Relaxed structures: Ta4Mo3

In Ta4Mo3, one Mo atom in 12 (next to 1 Mo and 7 Ta) was replaced by Nb or W. All runs used one cell of 28 atoms, in which the atoms and the lattice relaxed.

Nb substituting for Mo (next to 1 Mo and 7 Ta) in Ta4Mo3 (R3m), 1 in 12, relaxed in r2SCAN:
{"group": "R3m", "cell": {"a": 9.171, "c": 19.534}, "sites": [["Mo", "3a", 0, 0, 0.0721], ["Mo", "3a", 0, 0, 0.7832], ["Mo", "9b", 0, 0.5, 0.643], ["Mo", "9b", 0.167, 0.334, 0.4057], ["Mo", "9b", 0.1671, 0.3341, 0.1153], ["Nb", "3a", 0, 0, 0.6433], ["Ta", "3a", 0, 0, 0.2104], ["Ta", "3a", 0, 0, 0.3555], ["Ta", "3a", 0, 0, 0.4988], ["Ta", "3a", 0, 0, 0.9289], ["Ta", "9b", 0.0016, 0.5008, 0.2108], ["Ta", "9b", 0.0041, 0.5021, 0.9293], ["Ta", "9b", 0.1667, 0.3335, 0.8335], ["Ta", "9b", 0.1689, 0.3378, 0.6889]]}

Nb substituting for Mo (next to 1 Mo and 7 Ta) in Ta4Mo3 (R3m), 1 in 12, relaxed in PBEsol:
{"group": "R3m", "cell": {"a": 9.09, "c": 19.468}, "sites": [["Mo", "3a", 0, 0, 0.0719], ["Mo", "3a", 0, 0, 0.7831], ["Mo", "9b", 0.0001, 0.5, 0.6431], ["Mo", "9b", 0.1668, 0.3336, 0.4055], ["Mo", "9b", 0.167, 0.334, 0.1154], ["Nb", "3a", 0, 0, 0.6434], ["Ta", "3a", 0, 0, 0.2107], ["Ta", "3a", 0, 0, 0.3558], ["Ta", "3a", 0, 0, 0.4986], ["Ta", "3a", 0, 0, 0.9288], ["Ta", "9b", 0.0011, 0.5006, 0.211], ["Ta", "9b", 0.0037, 0.5018, 0.9292], ["Ta", "9b", 0.1667, 0.3334, 0.8331], ["Ta", "9b", 0.1686, 0.3372, 0.6892]]}

W substituting for Mo (next to 1 Mo and 7 Ta) in Ta4Mo3 (R3m), 1 in 12, relaxed in r2SCAN:
{"group": "R3m", "cell": {"a": 9.149, "c": 19.532}, "sites": [["Mo", "3a", 0, 0, 0.0724], ["Mo", "3a", 0, 0, 0.7821], ["Mo", "9b", 0.1667, 0.3334, 0.9763], ["Mo", "9b", 0.1668, 0.3335, 0.1153], ["Mo", "9b", 0.167, 0.3339, 0.4056], ["Ta", "3a", 0, 0, 0.2105], ["Ta", "3a", 0, 0, 0.3554], ["Ta", "3a", 0, 0, 0.4999], ["Ta", "3a", 0, 0, 0.9295], ["Ta", "9b", 0.0001, 0.5, 0.5002], ["Ta", "9b", 0.0006, 0.5003, 0.9295], ["Ta", "9b", 0.0007, 0.5004, 0.2108], ["Ta", "9b", 0.1671, 0.3343, 0.6888], ["W", "3a", 0, 0, 0.6429]]}

W substituting for Mo (next to 1 Mo and 7 Ta) in Ta4Mo3 (R3m), 1 in 12, relaxed in PBEsol:
{"group": "R3m", "cell": {"a": 9.072, "c": 19.466}, "sites": [["Mo", "3a", 0, 0, 0.0722], ["Mo", "3a", 0, 0, 0.7821], ["Mo", "9b", 0.1667, 0.3334, 0.9765], ["Mo", "9b", 0.1668, 0.3335, 0.1153], ["Mo", "9b", 0.1669, 0.3338, 0.4054], ["Ta", "3a", 0, 0, 0.2108], ["Ta", "3a", 0, 0, 0.3556], ["Ta", "3a", 0, 0, 0.4996], ["Ta", "3a", 0, 0, 0.9294], ["Ta", "9b", 0.0001, 0.5, 0.4999], ["Ta", "9b", 0.0006, 0.5003, 0.211], ["Ta", "9b", 0.0007, 0.5003, 0.9294], ["Ta", "9b", 0.1671, 0.3343, 0.689], ["W", "3a", 0, 0, 0.643]]}
